Relaxed structures from a DFT study of interstitial Cr in Si3N4 (P31c)

They can include metastable forms and reference structures, such as a clean host or a free molecule. Learned potentials proposed many of the starting structures, and made any amorphous part.

A periodic cell (CrN96Si72, charge +3, atomic moments summing to 2.7 μB), relaxed in r2SCAN:
169
Lattice="0 13.4278 0 11.6288 6.7139 0 -3.8763 6.7139 -11.2395" pbc="T T T"
Si -1.354 16.869 -11.233
Si 7.534 19.58 -11.203
Si 5.442 23.967 -11.213
N -2.663 8.853 -11.02
N 1.243 11.311 -11.021
N -2.457 13.408 -11.011
N 5.302 13.402 -11.022
N 1.202 15.566 -11.023
N -2.628 18.031 -11.018
N 5.127 18.04 -11.028
N 1.415 20.123 -11.014
N 5.082 22.279 -11.004
N 2.714 9.333 -9.704
N -1.691 11.117 -9.701
N 2.847 13.123 -9.713
N -1.166 16.042 -9.708
N 6.588 16.05 -9.711
N 2.186 17.823 -9.709
N -1.034 19.835 -9.692
N 6.716 19.836 -9.695
N 6.066 24.542 -9.694
Si 1.318 12.314 -9.606
Si 6.118 12.848 -9.595
Si -1.628 12.852 -9.591
N -0.002 13.429 -9.592
N 7.751 13.429 -9.585
Si 0.312 15.13 -9.597
Si 8.049 15.13 -9.62
Si -2.568 19.018 -9.598
Si 5.186 19.018 -9.594
Si 2.248 19.55 -9.604
N 3.869 20.141 -9.585
Si 4.184 21.841 -9.585
N -0.001 8.96 -8.747
N 3.874 15.66 -8.732
N 7.745 22.375 -8.738
Si -0.199 7.283 -8.475
Si 1.573 9.625 -8.446
Si -1.353 9.99 -8.447
Si 3.65 13.97 -8.435
Si -2.312 16.31 -8.437
Si 5.443 16.317 -8.436
Si 2.521 16.691 -8.439
Si 7.526 20.688 -8.422
Si 6.396 23.408 -8.424
N -2.643 8.839 -8.218
N 1.209 11.299 -8.213
N -2.464 13.428 -8.205
N 5.294 13.444 -8.211
N 1.238 15.539 -8.205
N -2.653 18.009 -8.205
N 5.081 18.004 -8.21
N 1.411 20.145 -8.202
N 5.109 22.258 -8.197
N 2.124 9.032 -6.877
N -1.115 10.733 -6.856
N 6.603 10.799 -6.887
N 2.842 13.714 -6.904
N -1.713 15.72 -6.898
N 6.078 15.738 -6.9
N 2.715 17.521 -6.902
N 6.712 20.439 -6.893
N -0.995 7.105 -6.831
Si 2.245 7.301 -6.809
Si 0.338 11.73 -6.787
Si 8.063 11.714 -6.798
N -0.009 13.414 -6.781
N 7.74 13.423 -6.774
Si -1.64 13.988 -6.792
Si 6.095 14.004 -6.79
Si 1.317 14.53 -6.796
Si 8.997 14.553 -6.844
Si 4.184 18.44 -6.794
N 3.854 20.143 -6.769
Si 5.188 21.264 -6.779
N 0.025 17.8 -5.967
N 3.885 11.193 -5.934
N 7.733 17.887 -5.942
Si -0.222 5.983 -5.686
Si 2.549 10.168 -5.62
Si 5.455 10.538 -5.615
Si 3.653 12.883 -5.62
Si -1.367 16.809 -5.62
Si 6.363 16.873 -5.629
Si 1.621 17.176 -5.622
Si 9.305 17.331 -5.616
Si 7.513 19.592 -5.616
N 1.31 6.801 -5.379
N 5.073 8.853 -5.399
N 1.233 11.282 -5.384
N 9.06 11.357 -5.425
N 5.293 13.414 -5.398
N 1.234 15.518 -5.389
N 9.13 15.55 -5.359
N 5.105 18.033 -5.4
N 9.174 20.077 -5.41
Cr -0.466 8.357 -5.168
N -1.021 6.554 -4.164
N -1.156 2.606 -4.088
N 2.706 9.319 -4.096
N 6.079 11.121 -4.09
N 2.848 13.113 -4.085
N 6.609 16.06 -4.101
N 2.162 17.841 -4.104
N 9.934 17.832 -4.072
N 6.715 19.84 -4.087
Si 2.236 6.139 -3.965
N 3.854 6.717 -3.981
Si 4.196 8.413 -3.972
Si 1.318 12.308 -3.973
Si 9.026 12.322 -3.993
Si 6.102 12.852 -3.974
N -0.001 13.419 -3.971
N 7.744 13.451 -3.986
Si 0.323 15.115 -3.968
Si 5.184 19.023 -3.973
Si 9.996 19.582 -3.965
Si 8.05 15.141 -3.934
N -0.028 8.937 -3.243
N 7.756 8.965 -3.131
N 3.876 15.673 -3.135
Si 7.527 7.274 -2.81
Si 1.606 9.627 -2.81
Si 9.33 9.605 -2.81
Si 6.399 9.989 -2.81
Si 3.65 13.983 -2.809
Si 5.446 16.322 -2.808
Si 2.526 16.708 -2.807
Si 10.232 16.744 -2.769
Si -0.204 7.227 -2.716
N 1.416 6.722 -2.574
N 5.118 8.832 -2.591
N 1.187 11.282 -2.594
N 8.999 11.321 -2.611
N 5.296 13.457 -2.59
N 1.247 15.548 -2.59
N 9.004 15.54 -2.575
N 5.081 18.008 -2.595
N 9.171 20.172 -2.59
N 2.712 4.106 -1.282
N 6.726 7.024 -1.28
N 2.138 9.023 -1.279
N 9.94 9.037 -1.279
N 6.6 10.813 -1.285
N 2.845 13.733 -1.276
N 6.071 15.744 -1.282
N 10.487 17.499 -1.253
Si 4.191 5.014 -1.165
N 3.877 6.718 -1.167
Si 9.995 7.302 -1.163
Si 5.199 7.838 -1.163
Si 0.318 11.738 -1.155
Si 8.069 11.731 -1.169
N -0.003 13.432 -1.164
N 7.748 13.43 -1.169
N 10.597 13.745 -1.248
Si 6.113 14.011 -1.162
Si 1.317 14.554 -1.167
Si 2.255 7.288 -1.142
Si 9.05 14.554 -1.136
N 0 4.479 -0.311
N 3.873 11.186 -0.316
N 7.757 17.904 -0.313
Si 1.572 3.827 -0.003
Si 7.532 6.166 -0.004
Si 10.275 10.159 -0.001
Si 5.45 10.535 -0.005
Si 3.651 12.872 -0.004
Si 6.403 16.873 -0.002

A periodic cell (CrN48Si36, charge -3, atomic moments summing to 2.5 μB), relaxed in r2SCAN:
85
Lattice="3.8763 -6.7139 5.6197 -7.7525 0 5.6197 -3.8763 -6.7139 -5.6197" pbc="T T T"
Si -2.784 -7.856 -4.002
N -3.889 -6.518 -4.014
N -6.386 -6.787 -2.68
N -2.673 -4.545 -2.601
N -2.568 -8.857 -2.538
N -1.101 -2.478 -1.397
N -3.995 -6.816 -1.272
N -8.818 -6.401 -1.335
N -1.132 -6.401 -1.296
N -5.678 -4.484 -1.313
N -1.749 -11.138 -1.249
Si -3.671 -8.5 -1.238
Si -5.625 -6.234 -1.204
Si -2.712 -5.623 -1.221
Si -6.268 -9.68 -0.055
Si -1.425 -9.966 -0.019
Si -8.216 -7.419 -0.017
Si -0.318 -7.247 -0.033
Si -5.231 -3.358 -0.03
N -3.07 -4.753 0.124
N -2.738 -8.856 0.191
N -6.48 -6.846 0.16
Cr -2.252 -2.988 0.344
Si -0.158 -3.845 0.742
N -1.192 -10.731 1.52
N -5.643 -9.092 1.478
N -8.9 -7.027 1.549
N -1.12 -7.033 1.514
N -5.171 -4.177 1.52
Si 0.307 -11.601 1.621
Si -2.677 -7.863 1.613
Si -5.646 -7.356 1.586
Si -3.693 -5.081 1.631
N -0.707 -2.105 1.55
Si -1.545 -0.569 1.574
N -4.022 -6.805 1.652
N -3.914 -11.223 2.431
N -7.824 -4.48 2.495
N -0.053 -4.482 2.51
Si -1.684 -3.389 2.632
Si -4.138 -12.923 2.749
Si -5.265 -10.187 2.747
Si -2.355 -10.563 2.793
Si -8.077 -6.172 2.777
Si -0.312 -6.195 2.819
Si -6.249 -3.837 2.788
Si 1.573 -3.819 2.848
Si -9.136 -3.391 2.841
N -6.493 -2.129 2.95
N -6.538 -11.324 2.993
N -2.737 -8.882 3.002
N -6.437 -6.75 3.002
N 1.354 -6.689 2.995
N -2.718 -4.804 3.029
N -5.107 -9.352 4.276
N -1.059 -6.443 4.349
N -5.592 -4.451 4.284
N -1.276 -2.704 4.268
Si -7.428 -1.61 4.312
Si -6.454 -12.28 4.425
Si -3.623 -8.473 4.434
Si -5.578 -6.173 4.398
Si 2.195 -6.165 4.429
N -3.961 -6.79 4.473
Si -2.618 -5.688 4.459
N -0.134 -8.974 5.256
N -7.829 -8.931 5.266
N -3.969 -2.375 5.309
Si -6.242 -9.57 5.566
Si -0.241 -7.354 5.598
Si -5.453 -3.34 5.648
N -6.296 -1.768 5.623
N -6.575 -11.237 5.786
N -2.727 -8.917 5.808
N 1.39 -6.752 5.82
N -6.414 -6.729 5.815
N -2.702 -4.662 5.828
N -5.641 -9.027 7.104
N -1.095 -7.011 7.088
Si -2.593 -7.878 7.175
Si -5.57 -7.305 7.238
N -3.93 -6.756 7.239
Si -3.596 -5.056 7.244
N -5.051 -4.135 7.192
N -3.911 -6.64 10.004

A periodic cell (CrN96Si72, charge -3, atomic moments summing to 2.5 μB), relaxed in r2SCAN:
169
Lattice="0 13.4278 0 11.6288 6.7139 0 -3.8763 6.7139 -11.2395" pbc="T T T"
Si -1.507 16.838 -11.192
Si 1.542 17.219 -11.238
N -2.369 18.389 -11.22
Si -0.394 19.474 -11.234
Si 2.568 23.548 -11.237
N 4.769 22.136 -11.086
N -2.638 8.931 -11.041
N 1.199 11.26 -11.005
N -2.465 13.437 -11.023
N 5.312 13.427 -11.019
N 1.242 15.521 -11.008
N 5.108 18.05 -11.032
N 1.337 20.035 -11.04
Cr 5.565 23.909 -10.878
Si 7.662 23.024 -10.465
N 2.653 9.302 -9.68
N -1.701 11.145 -9.711
Si 6.263 12.87 -9.658
N 2.836 13.122 -9.724
N 6.617 16.145 -9.711
N 2.176 17.786 -9.706
N -1.084 19.844 -9.669
N 6.706 19.852 -9.693
N 7.119 24.768 -9.665
Si 1.318 12.282 -9.621
Si -1.636 12.876 -9.594
N 0 13.418 -9.59
N 7.796 13.632 -9.603
Si 0.34 15.114 -9.595
Si 8.107 15.264 -9.602
N -1.111 16.037 -9.649
Si -2.717 19.015 -9.604
Si 5.15 19.033 -9.597
Si 2.183 19.526 -9.616
N 3.802 20.087 -9.556
Si 4.134 21.817 -9.581
N 3.905 15.644 -8.75
N -0.024 8.954 -8.72
N 7.769 22.395 -8.686
Si 6.134 23.517 -8.58
Si 3.687 13.941 -8.472
Si -0.249 7.25 -8.443
Si 1.547 9.596 -8.427
Si -1.341 10.018 -8.426
Si 5.462 16.327 -8.439
Si -2.235 16.352 -8.367
Si 2.543 16.673 -8.442
Si 7.506 20.688 -8.389
N 5.331 13.39 -8.264
N -2.636 8.906 -8.181
N 1.198 11.289 -8.217
N -2.464 13.447 -8.196
N 1.275 15.516 -8.208
N 5.08 18.004 -8.206
N 1.392 20.14 -8.207
N 5.102 22.101 -8.174
N -2.49 18.032 -8.126
N -1.029 7.045 -6.883
N 2.17 9.012 -6.895
N -1.158 10.833 -6.894
N 6.556 10.792 -6.941
N 2.875 13.718 -6.925
N 6.072 15.718 -6.914
N 2.715 17.489 -6.902
N 6.737 20.417 -6.856
Si 2.231 7.275 -6.799
Si 0.322 11.729 -6.799
Si 8.058 11.683 -6.822
N 0.013 13.427 -6.785
N 7.766 13.403 -6.813
Si -1.622 13.992 -6.775
Si 6.138 13.969 -6.834
Si 1.343 14.537 -6.792
Si 9.063 14.551 -6.806
N -1.671 15.72 -6.85
Si 4.177 18.415 -6.781
Si 5.186 21.206 -6.753
N 3.852 20.099 -6.73
N 3.885 11.167 -5.933
N -0.009 17.906 -5.917
N 7.751 17.883 -5.933
Si -0.235 6.174 -5.619
Si 2.532 10.136 -5.633
Si 5.464 10.509 -5.641
Si 3.677 12.863 -5.65
Si 6.403 16.84 -5.622
Si -1.36 16.872 -5.6
Si 1.563 17.245 -5.63
Si 9.329 17.24 -5.622
Si 7.549 19.563 -5.598
N 1.409 6.693 -5.402
N 5.094 8.822 -5.387
N 1.266 11.313 -5.433
N 8.969 11.29 -5.391
N 5.316 13.387 -5.436
N 1.211 15.557 -5.409
N 8.95 15.556 -5.417
N 5.123 18.003 -5.401
N 9.188 20.097 -5.394
N -1.155 2.618 -4.075
N -1.04 6.403 -4.085
N 2.718 9.308 -4.109
N 6.064 11.098 -4.097
N 2.86 13.162 -4.143
N 6.591 16.032 -4.087
N 2.192 17.833 -4.111
N 9.939 17.812 -4.103
N 6.731 19.81 -4.077
Si 2.236 6.136 -3.982
N 3.875 6.697 -3.962
Si 4.187 8.4 -3.973
Si 1.353 12.316 -4.026
Si 9.054 12.299 -3.982
Si 6.118 12.84 -3.994
N 0.016 13.421 -3.992
N 7.747 13.425 -4.001
Si 0.318 15.127 -3.978
Si 8.077 15.128 -3.98
Si 5.193 18.998 -3.972
Si 10.015 19.537 -3.965
N 3.874 15.679 -3.164
N 7.747 8.941 -3.144
N 0.014 8.96 -3.135
Si -0.24 7.285 -2.808
Si 7.536 7.255 -2.804
Si 1.59 9.617 -2.822
Si 9.314 9.597 -2.81
Si 6.393 9.97 -2.815
Si 3.648 13.992 -2.831
Si 5.449 16.299 -2.798
Si 2.537 16.717 -2.833
Si 10.295 16.731 -2.764
N 1.322 11.319 -2.661
N 1.406 6.72 -2.594
N 5.122 8.807 -2.594
N 8.946 11.281 -2.599
N 5.273 13.437 -2.627
N 9.017 15.531 -2.616
N 1.25 15.58 -2.611
N 5.088 17.992 -2.591
N 9.188 20.189 -2.608
N 10.585 17.652 -1.386
N 2.71 4.128 -1.31
N 6.744 7.03 -1.276
N 2.237 9.015 -1.324
N 9.921 9.049 -1.27
N 6.583 10.759 -1.275
Si 0.373 11.83 -1.288
N 10.562 13.743 -1.285
N 2.854 13.775 -1.306
N 6.001 15.701 -1.27
Si 4.207 5 -1.157
N 3.882 6.701 -1.164
Si 2.254 7.297 -1.188
Si 10.002 7.302 -1.169
Si 5.208 7.819 -1.161
Si 8.031 11.708 -1.181
N 7.683 13.372 -1.236
N 0.015 13.522 -1.214
Si 6.056 13.962 -1.154
Si 8.983 14.536 -1.185
Si 1.341 14.606 -1.171
N 7.678 17.911 -0.352
N -0.006 4.523 -0.333
N 3.851 11.093 -0.294
Si 1.577 3.886 -0.026
Si 7.556 6.105 -0.009
Si 10.271 10.197 -0.017
Si 11.38 12.917 -0.003

A periodic cell (CrN48Si36, charge -1, atomic moments summing to 4 μB), relaxed in r2SCAN:
85
Lattice="3.8763 -6.7139 5.6197 -7.7525 0 5.6197 -3.8763 -6.7139 -5.6197" pbc="T T T"
N -3.886 -6.708 -3.94
N -2.66 -8.814 -2.568
N -6.334 -6.635 -2.562
N -2.635 -4.582 -2.565
N -5.024 -9.341 -1.264
N -1.022 -6.389 -1.265
N -1.708 -11.079 -1.249
Si -3.557 -8.369 -1.151
N -3.872 -6.684 -1.153
N -8.744 -6.315 -1.236
N -5.568 -4.389 -1.229
N -1.16 -2.581 -1.247
Si -5.52 -6.124 -1.078
Si -2.552 -5.569 -1.143
Si -6.307 -9.558 -0.075
Si -1.309 -9.958 0.034
Si -7.918 -7.209 0.027
Si -0.191 -7.226 0.01
Si -5.284 -3.199 0.003
Si -2.312 -2.858 0.015
Cr -3.966 -11.118 0.236
N -2.629 -8.821 0.244
N -2.65 -4.54 0.228
N -6.272 -6.777 0.3
N -1.146 -10.808 1.55
N -5.829 -9.1 1.469
N -8.778 -7.008 1.545
N -0.992 -6.964 1.528
N -5.041 -4.039 1.539
N -3.809 -6.683 1.622
Si -3.579 -4.986 1.625
N -1.709 -2.276 1.553
Si 0.306 -11.732 1.681
Si -10.312 -7.809 1.652
Si -2.505 -7.807 1.683
Si -1.644 -0.544 1.683
Si -5.34 -7.51 1.922
N -3.843 -11.075 2.464
N -7.766 -4.448 2.512
N 0.017 -4.434 2.493
Si -4.101 -12.788 2.841
Si -7.955 -6.148 2.814
Si -0.198 -6.124 2.808
Si -6.193 -3.784 2.806
Si 1.589 -3.777 2.813
Si -1.352 -3.42 2.796
Si -2.228 -10.481 2.861
Si -5.194 -9.92 2.866
Si -9.11 -3.415 2.854
N -6.459 -11.264 3.033
N 1.439 -6.642 3.05
N -2.631 -4.568 3.013
N -6.569 -2.094 3.013
N -2.374 -8.792 3.092
N -6.342 -6.67 3.084
Si -3.719 -8.391 4.208
N -0.998 -6.31 4.369
Si -2.6 -5.58 4.424
N -5.605 -4.355 4.355
Si -6.41 -12.239 4.457
N -3.905 -6.662 4.455
Si -5.521 -6.082 4.476
Si 2.268 -6.112 4.468
Si -7.439 -1.659 4.452
N -4.984 -9.543 4.573
N -3.962 -2.178 5.179
N -7.724 -8.923 5.349
N -0.003 -8.922 5.326
Si -0.24 -7.254 5.641
Si -5.262 -3.223 5.612
Si -6.175 -9.629 5.732
N -2.652 -8.726 5.772
N -2.706 -4.552 5.788
N -6.597 -11.298 5.885
N -6.32 -6.681 5.874
N 1.42 -6.7 5.855
N -6.547 -2.089 5.859
N -5.604 -8.985 7.242
Si -2.585 -7.798 7.217
N -1.032 -6.96 7.175
N -5.014 -4.022 7.159
Si -5.493 -7.254 7.282
N -3.879 -6.652 7.282
Si -3.53 -4.947 7.281
N -3.857 -6.67 10.088

A periodic cell (CrN48Si36, charge +3, atomic moments summing to 2.7 μB), relaxed in r2SCAN:
85
Lattice="3.8763 -6.7139 5.6197 -7.7525 0 5.6197 -3.8763 -6.7139 -5.6197" pbc="T T T"
N -3.879 -6.732 -3.992
N -2.705 -8.865 -2.615
N -6.369 -6.755 -2.581
N -2.64 -4.608 -2.607
N -1.675 -11.117 -1.3
N -5.024 -9.336 -1.284
N -8.781 -6.406 -1.286
N -1.024 -6.424 -1.299
N -5.585 -4.422 -1.296
N -1.118 -2.636 -1.299
Si -3.549 -8.415 -1.169
N -3.877 -6.72 -1.179
Si -5.499 -6.152 -1.168
Si -2.551 -5.614 -1.201
Si -5.234 -3.248 -0.089
Si -2.313 -2.911 -0.079
Si -1.346 -9.994 -0.013
Si -6.16 -9.613 -0.009
Si -0.219 -7.271 -0.012
Si -7.968 -7.25 -0.014
N -2.627 -8.834 0.207
N -6.328 -6.733 0.213
N -2.649 -4.588 0.188
N -1.169 -10.834 1.515
N -5.604 -9.024 1.522
N -8.762 -7.072 1.519
N -1.038 -7.002 1.516
Si 0.31 -11.73 1.622
Si -10.307 -7.85 1.635
Si -2.549 -7.843 1.623
Si -5.511 -7.298 1.635
N -3.876 -6.71 1.633
Si -3.513 -5.047 1.593
N -4.92 -3.92 1.577
N -1.915 -2.31 1.595
Si -1.635 -0.528 1.614
N -7.776 -4.5 2.443
N -3.881 -11.181 2.45
N 0.013 -4.49 2.452
Cr -3.908 -2.344 2.671
Si -4.103 -12.825 2.826
Si -2.304 -10.527 2.778
Si -5.24 -10.149 2.798
Si -7.978 -6.196 2.795
Si -0.201 -6.182 2.781
Si -6.24 -3.903 2.814
Si 1.59 -3.824 2.798
Si -9.125 -3.455 2.779
Si -1.275 -3.449 2.822
N -6.486 -11.339 3.01
N -2.666 -8.847 3.011
N -6.316 -6.658 3.003
N 1.434 -6.703 3.013
N -2.706 -4.465 3.042
N -6.403 -2.166 3.038
N -5.041 -9.331 4.322
N -1.034 -6.37 4.325
N -5.559 -4.411 4.323
Si -6.438 -12.303 4.448
Si -3.577 -8.413 4.418
N -3.873 -6.708 4.435
Si -5.506 -6.152 4.448
Si 2.267 -6.13 4.421
Si -2.58 -5.577 4.456
Si -7.409 -1.702 4.453
N -3.87 -2.241 5.123
N 0.006 -8.953 5.211
N -7.748 -8.957 5.313
Si -0.192 -7.269 5.546
Si -6.177 -9.61 5.606
Si -5.235 -3.29 5.608
N -6.539 -11.3 5.829
N -2.635 -8.832 5.805
N -6.327 -6.736 5.828
N 1.43 -6.731 5.807
N -2.665 -4.578 5.837
N -6.502 -2.131 5.834
N -5.535 -9.033 7.134
N -5.009 -4.069 7.14
Si -2.591 -7.87 7.226
Si -5.504 -7.305 7.243
N -0.913 -7.232 7.22
N -3.858 -6.725 7.252
Si -3.558 -5.012 7.261
N -3.861 -6.73 10.052

A periodic cell (CrN48Si36, charge +3, net moment 3 μB), relaxed in HSE06:
85
Lattice="3.8763 -6.7139 5.6197 -7.7525 0 5.6197 -3.8763 -6.7139 -5.6197" pbc="T T T"
N -3.879 -6.691 -3.983
N -2.626 -8.825 -2.618
N -6.342 -6.696 -2.59
N -2.625 -4.604 -2.573
N -1.666 -11.113 -1.283
N -5.02 -9.33 -1.286
N -1.041 -6.413 -1.255
N -5.616 -4.395 -1.269
N -1.128 -2.655 -1.253
Si -3.553 -8.41 -1.185
N -3.899 -6.711 -1.161
N -8.746 -6.314 -1.208
Si -5.516 -6.126 -1.189
Si -2.579 -5.59 -1.138
Si -7.985 -7.463 -0.079
Si -1.38 -9.979 -0.011
Si -6.126 -9.677 -0.013
Si -0.237 -7.282 0.033
Si -5.196 -3.264 -0.003
Si -2.296 -2.892 0.025
N -2.634 -8.812 0.208
N -6.459 -6.623 0.234
N -2.683 -4.573 0.229
Cr -8.223 -5.089 0.451
N -8.772 -6.869 1.44
N -1.138 -10.801 1.515
N -5.589 -9.009 1.512
N -1.043 -7.014 1.54
N -5.051 -4.116 1.519
N -1.66 -2.31 1.536
Si -10.343 -7.816 1.625
Si -2.574 -7.826 1.637
Si -5.527 -7.28 1.64
N -3.907 -6.713 1.634
Si -1.636 -0.583 1.639
Si 0.31 -11.716 1.676
Si -3.562 -5.018 1.655
N -7.786 -4.506 2.362
N -3.876 -11.174 2.475
N 0.009 -4.474 2.507
Si -4.081 -12.849 2.768
Si -2.3 -10.523 2.788
Si -5.224 -10.141 2.788
Si -0.229 -6.161 2.817
Si -6.161 -3.817 2.793
Si 1.58 -3.827 2.804
Si -1.345 -3.45 2.808
Si -9.143 -3.409 2.844
Si -7.964 -6.211 2.898
N -6.512 -11.297 3.018
N -2.677 -8.85 3.015
N -6.346 -6.726 3.043
N 1.415 -6.692 3.034
N -2.631 -4.604 3.034
N -6.556 -2.15 3.022
N -1.03 -6.43 4.344
N -5.642 -4.431 4.329
Si -6.508 -12.296 4.395
N -4.992 -9.399 4.372
Si -3.536 -8.414 4.448
Si -2.552 -5.614 4.445
Si -7.433 -1.707 4.448
N -3.882 -6.725 4.454
Si -5.509 -6.164 4.466
Si 2.22 -6.132 4.457
N -7.763 -8.969 5.301
N 0.018 -8.951 5.313
N -3.849 -2.357 5.255
Si -6.189 -9.524 5.622
Si -0.223 -7.267 5.624
Si -5.245 -3.335 5.611
N -2.632 -8.858 5.846
N -6.332 -6.788 5.836
N 1.416 -6.731 5.848
N -2.638 -4.621 5.847
N -6.424 -2.058 5.805
N -6.361 -11.305 5.88
N -5.039 -4.116 7.137
N -5.561 -9.027 7.167
N -1.033 -7.028 7.172
Si -3.565 -5.029 7.246
Si -2.563 -7.843 7.255
Si -5.506 -7.282 7.281
N -3.874 -6.724 7.276
N -3.889 -6.718 10.083

A periodic cell (CrN48Si36, charge +2, net moment 4 μB), relaxed in HSE06:
85
Lattice="3.8763 -6.7139 5.6197 -7.7525 0 5.6197 -3.8763 -6.7139 -5.6197" pbc="T T T"
N -3.884 -6.717 -3.977
N -2.534 -8.862 -2.573
N -6.338 -6.697 -2.596
N -2.601 -4.625 -2.615
N -1.7 -11.125 -1.28
N -5.021 -9.338 -1.298
N -8.793 -6.404 -1.272
N -1.033 -6.397 -1.29
N -5.556 -4.405 -1.285
N -1.177 -2.608 -1.288
Si -3.557 -8.42 -1.163
N -3.876 -6.728 -1.177
Si -5.508 -6.136 -1.182
Si -2.583 -5.584 -1.169
Si -1.385 -10.012 0.007
Si -6.183 -9.615 -0.029
Si -7.968 -7.286 -0.038
Si -0.236 -7.223 0.024
Si -5.233 -3.273 -0.008
Si -2.317 -2.883 -0.003
N -2.634 -8.831 0.22
N -6.341 -6.742 0.203
N -2.683 -4.575 0.209
N -1.148 -10.786 1.532
N -5.631 -9.032 1.545
N -1.037 -7.039 1.536
N -5.052 -4.104 1.522
N -1.681 -2.314 1.526
Si 0.309 -11.725 1.638
Si -10.363 -7.854 1.603
Si -5.518 -7.289 1.618
N -8.736 -7.128 1.583
N -3.897 -6.718 1.642
Si -3.579 -5.012 1.632
Si -1.649 -0.583 1.636
Si -2.578 -7.842 1.65
N -3.869 -11.2 2.49
N -0.032 -4.48 2.48
N -7.757 -4.413 2.45
Si -4.104 -12.884 2.806
Si -2.303 -10.541 2.816
Si -5.201 -10.171 2.802
Si -0.247 -6.168 2.82
Si -8.009 -6.039 2.795
Si 1.536 -3.898 2.798
Si -6.174 -3.787 2.792
Si -1.385 -3.451 2.797
Si -9.127 -3.406 2.802
N -6.519 -11.292 3.026
N -2.696 -8.86 3.023
N -6.422 -6.775 3.035
N 1.41 -6.66 3.017
N -2.652 -4.608 3.021
N -6.544 -2.117 3.026
Cr -8.019 -8.601 3.08
N -5.055 -9.328 4.329
N -1.052 -6.416 4.338
N -5.596 -4.418 4.318
Si -6.45 -12.306 4.443
N -3.906 -6.72 4.442
Si -5.53 -6.149 4.445
Si -2.58 -5.601 4.442
Si -7.455 -1.697 4.436
Si -3.57 -8.416 4.453
Si 2.235 -6.151 4.456
N -7.777 -8.943 5.169
N -0.011 -8.95 5.314
N -3.884 -2.256 5.285
Si -6.176 -9.612 5.61
Si -0.241 -7.266 5.619
Si -5.238 -3.29 5.591
N -6.56 -11.287 5.829
N -2.641 -8.829 5.834
N -6.35 -6.728 5.837
N 1.407 -6.742 5.835
N -2.681 -4.579 5.823
N -6.518 -2.128 5.822
N -5.627 -9.013 7.141
N -1.044 -7.009 7.15
Si -3.554 -5.026 7.248
N -5.02 -4.064 7.161
Si -2.567 -7.83 7.252
Si -5.522 -7.281 7.261
N -3.892 -6.714 7.257
N -3.885 -6.712 10.074

A periodic cell (CrN48Si36, charge +1, net moment 5 μB), relaxed in HSE06:
85
Lattice="3.8763 -6.7139 5.6197 -7.7525 0 5.6197 -3.8763 -6.7139 -5.6197" pbc="T T T"
N -3.895 -6.708 -3.984
N -2.676 -8.855 -2.601
N -6.342 -6.691 -2.599
N -2.635 -4.605 -2.604
N -1.717 -11.118 -1.277
N -5.046 -9.336 -1.284
N -8.792 -6.397 -1.284
N -1.038 -6.389 -1.277
N -5.571 -4.398 -1.283
N -1.177 -2.611 -1.284
Si -3.581 -8.411 -1.173
N -3.888 -6.712 -1.174
Si -5.517 -6.13 -1.18
Si -2.579 -5.583 -1.171
Si -1.382 -9.997 0.005
Si -6.196 -9.606 -0.018
Si -7.983 -7.26 -0.019
Si -0.236 -7.24 0.004
Si -5.235 -3.273 -0.004
Si -2.319 -2.882 -0.005
N -2.642 -8.823 0.208
N -6.343 -6.733 0.205
N -2.684 -4.57 0.21
N -1.159 -10.789 1.534
N -5.615 -9.021 1.544
N -8.78 -7.051 1.544
N -1.034 -7.039 1.532
N -5.051 -4.095 1.528
N -1.696 -2.312 1.527
Si 0.302 -11.722 1.637
Si -10.349 -7.836 1.623
Si -2.573 -7.837 1.637
Si -5.51 -7.27 1.622
N -3.884 -6.71 1.635
Si -3.576 -5.004 1.634
Si -1.65 -0.581 1.634
N -3.873 -11.197 2.483
N -7.767 -4.454 2.484
N -0.032 -4.484 2.483
Si -4.106 -12.882 2.8
Si -2.309 -10.535 2.811
Si -5.201 -10.164 2.807
Si -0.241 -6.17 2.81
Si -7.997 -6.12 2.807
Si 1.525 -3.852 2.808
Si -6.191 -3.814 2.801
Si -9.123 -3.43 2.81
Si -1.375 -3.44 2.801
N -6.518 -11.302 3.017
Cr -7.782 -8.95 2.984
N -2.692 -8.851 3.017
N -6.353 -6.689 3.016
N 1.41 -6.677 3.016
N -2.648 -4.6 3.022
N -6.558 -2.131 3.022
N -5.039 -9.34 4.342
N -1.044 -6.411 4.338
N -5.585 -4.4 4.337
Si -6.45 -12.308 4.446
Si -3.568 -8.412 4.449
N -3.892 -6.713 4.447
Si -5.517 -6.131 4.446
Si 2.229 -6.141 4.449
Si -2.573 -5.594 4.44
Si -7.456 -1.698 4.44
N -7.767 -8.949 5.249
N -0.014 -8.949 5.308
N -3.89 -2.235 5.298
Si -6.176 -9.612 5.623
Si -0.238 -7.266 5.617
Si -5.243 -3.268 5.602
N -6.561 -11.29 5.828
N -2.638 -8.826 5.83
N -6.342 -6.737 5.828
N 1.406 -6.738 5.83
N -2.683 -4.577 5.825
N -6.52 -2.11 5.825
N -1.045 -7.013 7.146
N -5.601 -9.023 7.152
Si -3.564 -5.03 7.242
N -5.029 -4.062 7.165
Si -2.569 -7.838 7.254
Si -5.524 -7.291 7.257
N -3.892 -6.719 7.255
N -3.89 -6.71 10.066
